Relaxed structures from a DFT study of La on In's site in InN (P63mc)

They can include metastable forms and reference structures, such as a clean host or a free molecule. Learned potentials proposed many of the starting structures, and made any amorphous part.

A periodic cell (In35LaN36), relaxed in r2SCAN:
72
Lattice="10.6423 0 0 5.3212 9.2165 0 0 0 11.4437" pbc="T T T"
N 5.326 5.12 2.148
N 10.647 8.191 2.147
N 3.545 2.044 2.161
N 7.104 2.044 2.159
N 8.88 5.117 2.159
N 12.415 5.114 2.16
N 7.1 8.199 2.159
N 14.193 8.198 2.16
N 10.643 2.047 2.358
In 5.324 1.019 2.842
In 3.554 4.097 2.838
In 7.098 4.097 2.837
In 5.326 7.166 2.838
In 8.876 7.17 2.842
In 12.416 7.167 2.842
In 1.792 1.015 2.917
In 8.853 1.013 2.921
In 10.646 4.113 2.919
N 5.33 1.024 5.007
N 3.563 4.104 5.005
N 7.101 4.104 5.004
N 5.333 7.167 5.005
N 8.884 7.176 5.007
N 12.422 7.174 5.006
N 1.792 1.023 5.078
N 8.868 1.022 5.081
N 10.652 4.111 5.079
In 3.573 2.063 5.705
In 7.087 2.065 5.706
In 10.652 2.052 5.738
In 5.332 5.125 5.709
In 8.863 5.136 5.706
In 12.443 5.133 5.706
In 7.106 8.178 5.706
In 10.655 8.198 5.707
In 14.201 8.176 5.705
N 10.641 2.042 7.934
N 3.568 2.059 7.861
N 7.072 2.06 7.861
N 5.324 5.119 7.88
N 8.849 5.129 7.863
N 12.439 5.127 7.863
N 7.096 8.166 7.862
N 10.645 8.191 7.875
N 14.191 8.161 7.86
In 1.817 0.998 8.52
In 8.823 0.994 8.512
In 10.644 4.139 8.519
In 5.32 1.021 8.569
In 3.551 4.095 8.572
In 7.096 4.095 8.571
In 5.323 7.165 8.571
In 8.872 7.167 8.567
In 12.415 7.164 8.57
N 1.942 0.937 10.661
N 8.704 0.927 10.655
N 5.324 1.018 10.731
N 3.556 4.098 10.745
N 7.109 4.096 10.745
N 10.653 4.284 10.659
N 5.329 7.179 10.745
N 8.887 7.176 10.727
N 12.414 7.171 10.732
In 3.588 2.043 11.429
In 7.062 2.039 11.427
La 10.636 2.043 11.407
In 5.333 5.126 11.426
In 8.87 5.164 11.428
In 12.433 5.155 11.428
In 7.134 8.168 11.427
In 10.651 8.196 11.421
In 14.166 8.166 11.428

A periodic cell (In35LaN36, charge +2), relaxed in r2SCAN:
72
Lattice="10.6423 0 0 5.3212 9.2165 0 0 0 11.4437" pbc="T T T"
In 3.371 2.137 0.222
In 6.933 8.301 0.225
N 1.268 1.322 0.607
N 11.134 1.758 1.88
N 7.268 1.993 2.092
N 8.995 5 2.094
N 5.42 5.059 2.095
N 12.533 5.083 2.126
N 14.278 8.102 2.123
N 10.715 8.15 2.113
N 3.724 2.019 2.34
N 7.201 8.053 2.349
In 9.029 0.911 2.76
In 7.179 4.044 2.801
In 10.812 4.008 2.757
In 12.47 7.134 2.817
In 5.495 0.951 2.862
In 3.666 4.097 2.873
In 5.376 7.058 2.872
In 9.016 7.055 2.862
In 2.067 0.855 3.072
N 8.943 1.005 4.931
N 10.696 4.047 4.932
N 5.395 0.974 5.01
N 3.613 4.105 5.021
N 7.126 4.083 4.964
N 5.353 7.112 5.02
N 8.952 7.138 5.011
N 12.443 7.159 4.973
N 1.825 0.999 5.229
In 7.143 2.042 5.635
In 8.902 5.091 5.636
In 12.473 5.116 5.642
In 14.228 8.151 5.644
In 3.677 2.074 5.668
In 10.633 2.059 5.716
In 7.142 8.074 5.666
In 10.694 8.168 5.737
In 5.375 5.093 5.755
N 3.534 2.086 7.849
N 7.008 2.071 7.795
N 12.438 5.146 7.796
N 8.801 5.181 7.796
N 14.179 8.152 7.797
N 5.307 5.122 7.923
N 7.055 8.176 7.851
N 10.612 8.207 7.904
N 10.547 2.104 8.011
In 1.746 1.036 8.082
In 8.704 0.95 8.45
In 7.093 4.092 8.545
In 10.619 4.274 8.453
In 5.265 1.041 8.582
In 3.518 4.11 8.579
In 5.295 7.178 8.58
In 8.825 7.205 8.585
In 12.397 7.176 8.551
N 8.414 0.884 10.56
N 10.54 4.571 10.561
N 7.101 4.092 10.727
N 12.345 7.214 10.709
N 5.022 1.079 10.754
N 3.483 4.098 10.751
N 5.288 7.226 10.751
N 8.681 7.408 10.753
La 10.066 2.387 11.182
In 6.822 2.041 11.4
In 5.295 5.137 11.384
In 12.387 5.207 11.403
In 8.738 5.367 11.402
In 10.578 8.236 11.397
In 14.105 8.181 11.401

A periodic cell (In35LaN36, charge +1, atomic moments summing to 0.6 μB), relaxed in r2SCAN:
72
Lattice="10.6423 0 0 5.3212 9.2165 0 0 0 11.4437" pbc="T T T"
La 9.856 2.505 0.01
In 3.281 2.112 0.113
In 6.911 8.4 0.11
N 1.138 1.409 0.658
N 11.071 1.803 2.024
N 7.297 1.986 2.063
N 9.018 4.978 2.065
N 5.423 5.059 2.101
N 12.536 5.073 2.118
N 10.72 8.147 2.114
N 14.287 8.107 2.114
N 3.739 2.01 2.232
N 7.216 8.05 2.235
In 9.037 0.892 2.833
In 5.496 0.964 2.845
In 7.188 4.039 2.784
In 10.833 4.014 2.834
In 9.003 7.049 2.843
In 5.405 7.078 2.848
In 12.486 7.125 2.799
In 3.666 4.064 2.85
In 2.1 0.837 2.996
N 7.142 4.075 4.948
N 5.391 0.989 5
N 8.959 1.005 4.98
N 10.706 4.033 4.984
N 3.615 4.079 5.008
N 5.373 7.126 5.005
N 8.937 7.134 4.999
N 12.455 7.151 4.961
N 1.849 0.986 5.106
In 7.152 2.038 5.648
In 3.632 2.042 5.7
In 5.383 5.091 5.715
In 8.911 5.087 5.652
In 12.486 5.111 5.659
In 7.146 8.131 5.699
In 14.237 8.143 5.659
In 10.697 8.166 5.702
In 10.714 2.012 5.754
N 7.028 2.063 7.803
N 12.436 5.142 7.809
N 8.82 5.167 7.808
N 14.179 8.155 7.809
N 3.508 2.064 7.858
N 5.319 5.117 7.887
N 7.058 8.209 7.857
N 10.624 8.2 7.869
N 10.594 2.074 7.959
In 1.756 1.027 8.546
In 5.265 1.035 8.545
In 8.765 0.973 8.462
In 7.097 4.09 8.54
In 10.631 4.206 8.469
In 8.829 7.207 8.548
In 3.531 4.1 8.556
In 5.306 7.173 8.559
In 12.399 7.173 8.55
N 8.434 0.902 10.558
N 10.532 4.536 10.565
N 5.004 1.063 10.716
N 3.49 4.11 10.728
N 7.11 4.083 10.732
N 5.282 7.213 10.732
N 12.341 7.213 10.712
N 8.684 7.427 10.715
In 6.769 2.016 11.37
In 5.293 5.137 11.386
In 12.38 5.191 11.389
In 8.729 5.423 11.372
In 10.573 8.236 11.394
In 14.113 8.193 11.386

A periodic cell (In69LaN70), relaxed in r2SCAN:
140
Lattice="10.6423 6.1444 -5.7219 3.5474 12.2887 5.7219 12.4161 -3.0722 5.7219" pbc="T T T"
N 8.862 5.121 -3.561
N 12.412 5.126 -3.56
N 10.639 8.193 -3.394
In 7.091 4.092 -2.864
In 10.639 4.102 -2.873
In 8.847 7.157 -2.819
In 12.432 7.16 -2.815
N 1.945 0.93 -0.758
N 7.095 4.096 -0.694
N 10.637 4.104 -0.702
N 14.171 4.098 -0.703
N 17.679 4.087 -0.704
N 8.856 7.161 -0.659
N 12.432 7.162 -0.655
N 15.964 7.172 -0.692
N 14.188 10.238 -0.695
N 10.646 10.257 -0.653
N 12.421 13.309 -0.691
In 3.615 2.034 -0.008
In 7.125 2.052 0.003
In 10.645 2.057 -0.017
In 14.199 2.053 -0.02
In 5.321 5.12 -0.004
In 8.864 5.115 0.009
In 12.408 5.113 0.008
In 15.934 5.125 -0.005
In 19.441 5.102 -0.014
In 7.088 8.192 0.009
In 10.642 8.193 -0.015
In 14.198 8.2 0.013
In 17.739 8.193 -0.003
In 8.858 11.262 0.008
In 12.427 11.268 0.014
In 15.957 11.261 0.001
In 14.191 14.338 -0.002
N 10.624 2.064 2.147
N 14.211 2.066 2.144
N 5.311 -1.022 2.16
N 3.546 2.046 2.166
N 7.096 2.049 2.173
N 17.738 2.049 2.165
N 1.771 5.121 2.166
N 5.317 5.119 2.167
N 8.86 5.119 2.174
N 12.412 5.116 2.175
N 15.963 5.126 2.163
N 19.507 5.115 2.161
N 7.088 8.186 2.174
N 10.639 8.191 2.16
N 14.192 8.199 2.181
N 17.74 8.197 2.168
N 21.286 8.188 2.162
N 8.863 11.264 2.175
N 12.423 11.264 2.182
N 15.961 11.264 2.171
N 19.504 11.263 2.172
N 10.648 14.335 2.163
N 14.195 14.338 2.169
N 17.732 14.333 2.172
In 12.419 1.082 2.819
In 12.412 7.17 2.849
In 19.512 7.164 2.848
In 10.642 10.237 2.849
In 5.322 1.023 2.859
In 8.87 1.022 2.856
In 15.964 1.025 2.854
In 3.544 4.094 2.855
In 7.088 4.096 2.863
In 10.634 4.103 2.863
In 14.193 4.106 2.86
In 17.73 4.096 2.858
In 5.316 7.165 2.863
In 8.867 7.168 2.855
In 15.967 7.17 2.854
In 23.058 7.189 2.908
In 7.096 10.231 2.862
In 14.195 10.244 2.877
In 17.732 10.242 2.867
In 21.281 10.237 2.852
In 8.878 13.311 2.859
In 12.42 13.316 2.855
In 15.962 13.308 2.868
In 19.512 13.314 2.851
In 17.731 16.385 2.852
N 10.468 -2.149 4.961
N 8.875 1.019 5.031
N 15.959 1.021 5.029
N 12.42 1.218 4.965
N 7.088 4.095 5.032
N 10.623 4.142 5.027
N 14.212 4.148 5.026
N 17.737 4.095 5.028
N 5.318 7.162 5.032
N 8.871 7.169 5.025
N 12.415 7.173 5.017
N 15.973 7.179 5.018
N 19.515 7.159 5.018
N 3.547 10.247 5.031
N 7.126 10.2 5.027
N 10.647 10.235 5.017
N 14.201 10.245 5.049
N 17.734 10.246 5.042
N 21.278 10.223 5.018
N 8.927 13.304 5.025
N 12.432 13.314 5.02
N 15.968 13.305 5.042
N 19.511 13.312 5.016
N 23.022 13.266 5.018
La 12.411 -1.027 5.674
In 10.625 2.108 5.711
In 14.211 2.113 5.714
In 8.851 5.134 5.724
In 12.415 5.13 5.712
In 15.981 5.144 5.725
In 7.098 8.171 5.724
In 10.643 8.193 5.71
In 14.191 8.185 5.701
In 17.746 8.19 5.704
In 5.364 11.22 5.711
In 23.048 11.236 5.717
In 8.877 11.259 5.712
In 12.411 11.269 5.701
In 19.52 11.27 5.701
In 21.278 14.333 5.714
In 24.782 14.286 5.708
In 15.967 11.266 5.758
N 12.413 5.111 7.883
N 15.964 5.121 7.895
N 10.641 8.192 7.88
N 14.184 8.166 7.865
N 17.74 8.169 7.868
N 12.389 11.273 7.865
N 19.537 11.275 7.865
N 15.963 11.265 7.958
In 14.137 10.211 8.538
In 17.789 10.214 8.541
In 14.189 4.098 8.582
In 12.407 7.158 8.573
In 15.962 7.172 8.578
In 10.628 10.239 8.572

A periodic cell (In35LaN36), relaxed in HSE06:
72
Lattice="10.6423 0 0 5.3212 9.2165 0 0 0 11.4437" pbc="T T T"
N 5.325 5.119 2.148
N 10.645 8.191 2.146
N 3.544 2.044 2.16
N 7.104 2.043 2.16
N 8.879 5.115 2.16
N 12.414 5.114 2.16
N 7.099 8.199 2.16
N 14.193 8.197 2.16
N 10.643 2.046 2.337
In 5.323 1.02 2.841
In 3.552 4.096 2.838
In 7.097 4.096 2.838
In 5.325 7.167 2.838
In 8.874 7.169 2.843
In 12.416 7.167 2.841
In 1.789 1.016 2.912
In 8.856 1.014 2.914
In 10.646 4.109 2.913
N 5.33 1.023 5.006
N 3.562 4.103 5.005
N 7.101 4.103 5.006
N 5.331 7.167 5.005
N 8.881 7.174 5.008
N 12.421 7.174 5.005
N 1.792 1.023 5.073
N 8.867 1.022 5.074
N 10.652 4.11 5.074
In 3.572 2.062 5.705
In 7.087 2.062 5.705
In 10.651 2.052 5.733
In 5.331 5.125 5.708
In 8.864 5.133 5.707
In 12.441 5.133 5.706
In 7.105 8.18 5.707
In 10.652 8.197 5.705
In 14.198 8.177 5.705
N 10.643 2.044 7.934
N 3.569 2.059 7.861
N 7.075 2.059 7.862
N 5.325 5.119 7.88
N 8.852 5.128 7.865
N 12.439 5.127 7.863
N 7.097 8.168 7.864
N 10.645 8.191 7.875
N 14.193 8.164 7.861
In 1.818 0.999 8.525
In 8.825 0.995 8.52
In 10.646 4.14 8.526
In 5.321 1.022 8.569
In 3.552 4.096 8.572
In 7.096 4.095 8.572
In 5.323 7.165 8.571
In 8.872 7.167 8.569
In 12.417 7.165 8.569
N 1.927 0.947 10.669
N 8.723 0.939 10.667
N 5.326 1.021 10.733
N 3.555 4.098 10.745
N 7.11 4.096 10.746
N 10.654 4.265 10.669
N 5.33 7.18 10.746
N 8.884 7.175 10.73
N 12.417 7.171 10.733
In 3.587 2.042 11.428
In 7.066 2.039 11.428
La 10.638 2.043 11.404
In 5.332 5.125 11.426
In 8.873 5.161 11.428
In 12.431 5.155 11.428
In 7.134 8.172 11.427
In 10.651 8.196 11.419
In 14.168 8.169 11.428

A periodic cell (In35LaN36, charge +2), relaxed in HSE06:
72
Lattice="10.6423 0 0 5.3212 9.2165 0 0 0 11.4437" pbc="T T T"
In 3.393 2.145 0.227
In 6.94 8.279 0.228
N 1.295 1.308 0.6
N 11.134 1.758 1.863
N 7.262 1.997 2.088
N 8.991 5.003 2.088
N 5.41 5.066 2.112
N 12.524 5.091 2.118
N 14.267 8.106 2.115
N 10.705 8.154 2.124
N 3.72 2.025 2.341
N 7.195 8.054 2.347
In 8.993 0.896 2.775
In 7.178 4.046 2.801
In 10.808 4.046 2.773
In 12.465 7.136 2.819
In 5.488 0.96 2.863
In 3.651 4.101 2.877
In 5.366 7.071 2.877
In 9.004 7.056 2.862
In 2.05 0.864 3.042
N 8.936 1.005 4.937
N 10.694 4.054 4.939
N 5.395 0.981 5.012
N 3.605 4.109 5.023
N 7.129 4.082 4.966
N 5.345 7.12 5.022
N 8.947 7.133 5.011
N 12.443 7.158 4.978
N 1.826 0.998 5.205
In 7.139 2.045 5.653
In 3.673 2.077 5.661
In 10.632 2.059 5.69
In 5.372 5.096 5.743
In 8.897 5.093 5.654
In 12.47 5.121 5.663
In 7.138 8.075 5.66
In 10.689 8.171 5.732
In 14.221 8.152 5.664
N 3.533 2.084 7.844
N 7.011 2.068 7.809
N 12.437 5.147 7.812
N 8.805 5.179 7.811
N 7.056 8.179 7.845
N 14.176 8.154 7.812
N 5.306 5.125 7.909
N 10.609 8.209 7.898
In 1.742 1.038 8.039
N 10.557 2.098 7.977
In 8.716 0.957 8.453
In 7.086 4.096 8.544
In 10.62 4.259 8.456
In 5.262 1.037 8.583
In 3.523 4.11 8.58
In 5.295 7.177 8.58
In 8.826 7.208 8.584
In 12.391 7.18 8.556
N 8.454 0.896 10.565
N 10.55 4.525 10.566
N 7.093 4.098 10.725
N 12.342 7.214 10.711
N 5.039 1.079 10.759
N 3.487 4.099 10.752
N 5.293 7.224 10.753
N 8.688 7.39 10.757
La 10.115 2.354 11.206
In 6.848 2.038 11.386
In 5.295 5.138 11.398
In 12.386 5.205 11.392
In 8.755 5.345 11.387
In 10.575 8.235 11.404
In 14.106 8.182 11.39

A periodic cell (In35LaN36, charge +1, net moment 1 μB), relaxed in HSE06:
72
Lattice="10.6423 0 0 5.3212 9.2165 0 0 0 11.4437" pbc="T T T"
In 3.317 2.12 0.138
In 6.923 8.363 0.133
N 1.169 1.389 0.67
N 11.059 1.809 2.01
N 7.283 1.993 2.067
N 9.008 4.987 2.067
N 5.416 5.064 2.113
N 12.523 5.083 2.114
N 14.273 8.116 2.111
N 10.71 8.152 2.118
N 3.727 2.02 2.254
N 7.203 8.055 2.256
In 9.005 0.893 2.831
In 5.485 0.971 2.842
In 7.189 4.041 2.789
In 10.82 4.04 2.83
In 8.992 7.055 2.839
In 12.476 7.131 2.809
In 3.654 4.077 2.857
In 5.388 7.083 2.853
In 2.071 0.853 2.986
N 5.394 0.99 4.995
N 8.951 1.004 4.973
N 10.704 4.043 4.975
N 3.609 4.088 5.01
N 7.143 4.075 4.955
N 5.363 7.127 5.007
N 8.939 7.131 4.992
N 12.455 7.151 4.97
N 1.849 0.986 5.107
In 3.636 2.048 5.689
In 7.146 2.04 5.659
In 10.701 2.021 5.724
In 5.38 5.093 5.716
In 8.907 5.09 5.66
In 12.481 5.114 5.672
In 7.144 8.122 5.686
In 14.233 8.147 5.67
In 10.693 8.169 5.701
N 3.52 2.066 7.848
N 7.029 2.061 7.812
N 12.438 5.141 7.819
N 8.82 5.167 7.815
N 7.061 8.196 7.844
N 14.18 8.155 7.817
N 10.588 2.077 7.931
N 5.315 5.12 7.886
N 10.62 8.202 7.868
In 1.753 1.027 8.453
In 8.764 0.974 8.462
In 7.092 4.093 8.536
In 10.628 4.205 8.466
In 12.395 7.176 8.55
In 5.265 1.032 8.553
In 3.533 4.098 8.564
In 5.308 7.173 8.565
In 8.83 7.208 8.555
N 8.466 0.907 10.561
N 10.543 4.503 10.566
N 5.031 1.067 10.729
N 3.493 4.107 10.736
N 7.1 4.091 10.723
N 5.287 7.212 10.738
N 12.343 7.211 10.71
N 8.692 7.4 10.728
In 6.81 2.022 11.364
La 9.94 2.454 11.429
In 5.296 5.137 11.397
In 12.38 5.191 11.382
In 8.748 5.384 11.366
In 10.573 8.234 11.395
In 14.112 8.191 11.38

A periodic cell (In35LaN36), relaxed in DD-RSH-CAM:
72
Lattice="10.6423 0 0 5.3212 9.2165 0 0 0 11.4437" pbc="T T T"
N 5.325 5.119 2.148
N 10.645 8.19 2.146
N 3.543 2.043 2.161
N 7.103 2.043 2.16
N 8.878 5.115 2.16
N 12.413 5.114 2.16
N 7.099 8.198 2.16
N 14.193 8.197 2.16
N 10.643 2.046 2.338
In 5.323 1.02 2.841
In 3.552 4.096 2.837
In 7.097 4.096 2.837
In 5.324 7.167 2.837
In 8.874 7.169 2.842
In 12.416 7.167 2.841
In 1.79 1.016 2.913
In 8.855 1.014 2.916
In 10.645 4.11 2.914
N 5.33 1.023 5.006
N 3.562 4.104 5.005
N 7.101 4.103 5.006
N 5.332 7.168 5.005
N 8.881 7.174 5.008
N 12.421 7.174 5.006
N 1.792 1.023 5.074
N 8.867 1.022 5.075
N 10.652 4.111 5.075
In 3.572 2.062 5.705
In 7.087 2.062 5.705
In 10.651 2.052 5.732
In 5.331 5.125 5.707
In 8.864 5.133 5.707
In 12.441 5.133 5.706
In 7.105 8.18 5.707
In 10.652 8.197 5.705
In 14.199 8.177 5.705
N 10.642 2.043 7.933
N 3.569 2.059 7.862
N 7.075 2.059 7.862
N 5.325 5.118 7.88
N 8.852 5.128 7.865
N 12.439 5.127 7.863
N 7.096 8.168 7.864
N 10.645 8.19 7.875
N 14.192 8.164 7.861
In 1.818 1 8.524
In 8.826 0.996 8.519
In 10.646 4.14 8.525
In 5.321 1.022 8.568
In 3.552 4.096 8.572
In 7.096 4.095 8.572
In 5.323 7.165 8.571
In 8.872 7.166 8.568
In 12.417 7.165 8.569
N 1.925 0.949 10.67
N 8.726 0.94 10.667
N 5.326 1.021 10.732
N 3.555 4.099 10.746
N 7.111 4.096 10.747
N 10.654 4.262 10.67
N 5.331 7.18 10.746
N 8.884 7.175 10.73
N 12.417 7.171 10.733
In 3.587 2.042 11.427
In 7.066 2.039 11.427
La 10.639 2.043 11.407
In 5.332 5.126 11.425
In 8.873 5.161 11.427
In 12.431 5.156 11.427
In 7.134 8.173 11.427
In 10.651 8.196 11.419
In 14.168 8.169 11.427

A periodic cell (In35LaN36, charge +2), relaxed in DD-RSH-CAM:
72
Lattice="10.6423 0 0 5.3212 9.2165 0 0 0 11.4437" pbc="T T T"
In 3.397 2.147 0.231
In 6.941 8.274 0.233
N 1.302 1.304 0.611
N 11.133 1.758 1.867
N 7.261 1.997 2.088
N 8.99 5.003 2.088
N 5.409 5.066 2.112
N 12.524 5.092 2.118
N 14.265 8.105 2.115
N 10.704 8.155 2.124
N 3.721 2.027 2.344
N 7.193 8.051 2.352
In 8.991 0.894 2.777
In 7.178 4.046 2.799
In 10.807 4.05 2.776
In 12.463 7.137 2.819
In 5.488 0.96 2.863
In 3.65 4.102 2.878
In 5.364 7.07 2.877
In 9.003 7.056 2.862
In 2.051 0.863 3.038
N 8.934 1.004 4.939
N 10.694 4.057 4.941
N 5.396 0.981 5.011
N 3.605 4.111 5.024
N 7.129 4.082 4.966
N 5.343 7.119 5.023
N 8.947 7.133 5.011
N 12.442 7.159 4.978
N 1.827 0.998 5.205
In 7.138 2.046 5.653
In 3.673 2.078 5.658
In 10.631 2.06 5.686
In 5.372 5.096 5.743
In 8.896 5.094 5.654
In 12.471 5.122 5.664
In 7.137 8.075 5.656
In 10.689 8.171 5.732
In 14.221 8.152 5.665
N 3.535 2.085 7.84
N 7.01 2.068 7.81
N 12.436 5.148 7.813
N 8.804 5.179 7.811
N 7.055 8.176 7.84
N 14.175 8.154 7.813
N 5.305 5.125 7.911
N 10.608 8.209 7.899
In 1.743 1.037 8.03
N 10.556 2.098 7.972
In 8.717 0.959 8.452
In 7.085 4.097 8.544
In 10.619 4.258 8.454
In 5.261 1.038 8.582
In 3.522 4.109 8.579
In 5.295 7.178 8.579
In 8.824 7.209 8.583
In 12.39 7.181 8.555
N 8.461 0.899 10.565
N 10.551 4.518 10.565
N 7.091 4.099 10.725
N 12.342 7.215 10.711
N 5.041 1.079 10.759
N 3.486 4.099 10.752
N 5.293 7.224 10.753
N 8.689 7.388 10.758
La 10.126 2.349 11.211
In 6.852 2.038 11.384
In 5.294 5.138 11.397
In 12.385 5.206 11.39
In 8.757 5.341 11.385
In 10.574 8.236 11.404
In 14.105 8.182 11.388

A periodic cell (In35LaN36, charge +1, net moment 1 μB), relaxed in DD-RSH-CAM:
72
Lattice="10.6423 0 0 5.3212 9.2165 0 0 0 11.4437" pbc="T T T"
In 3.433 2.127 0.181
In 6.972 8.254 0.182
N 1.395 1.244 0.659
N 10.974 1.853 1.864
N 7.227 2.006 2.124
N 8.97 5.026 2.121
N 5.389 5.078 2.114
N 12.497 5.096 2.136
N 14.248 8.129 2.134
N 10.688 8.165 2.127
N 3.716 2.048 2.317
N 7.174 8.044 2.321
In 8.992 0.942 2.768
In 10.771 4.024 2.767
In 7.157 4.06 2.807
In 12.447 7.147 2.823
In 1.997 0.893 2.931
In 5.46 0.972 2.871
In 3.633 4.103 2.876
In 5.353 7.085 2.874
In 8.98 7.073 2.868
N 5.377 0.989 5.023
N 8.936 1.02 4.955
N 10.682 4.047 4.956
N 3.594 4.107 5.027
N 7.115 4.092 4.973
N 5.338 7.13 5.025
N 8.932 7.147 5.02
N 12.43 7.166 4.981
N 1.81 1.007 5.096
In 7.13 2.051 5.646
In 8.889 5.1 5.647
In 10.665 2.041 5.726
In 3.62 2.058 5.658
In 5.359 5.104 5.742
In 12.456 5.122 5.651
In 7.127 8.13 5.656
In 10.677 8.178 5.737
In 14.213 8.165 5.652
N 3.53 2.076 7.834
N 7.011 2.074 7.806
N 8.8 5.178 7.809
N 12.437 5.153 7.806
N 7.059 8.182 7.832
N 14.17 8.153 7.807
N 5.303 5.126 7.909
N 10.612 8.207 7.905
N 10.571 2.088 8.018
In 1.779 1.013 8.341
In 8.7 0.952 8.445
In 10.617 4.275 8.444
In 7.083 4.099 8.55
In 5.265 1.044 8.581
In 3.521 4.102 8.568
In 5.299 7.181 8.569
In 8.82 7.205 8.585
In 12.393 7.178 8.56
N 8.501 0.902 10.588
N 10.57 4.482 10.584
N 3.492 4.102 10.742
N 7.085 4.102 10.726
N 5.289 7.216 10.742
N 12.355 7.209 10.718
N 5.105 1.076 10.756
N 8.72 7.333 10.758
La 10.371 2.21 10.937
In 6.917 2.049 11.413
In 5.295 5.138 11.398
In 12.394 5.2 11.409
In 8.783 5.277 11.411
In 10.582 8.23 11.405
In 14.115 8.18 11.409
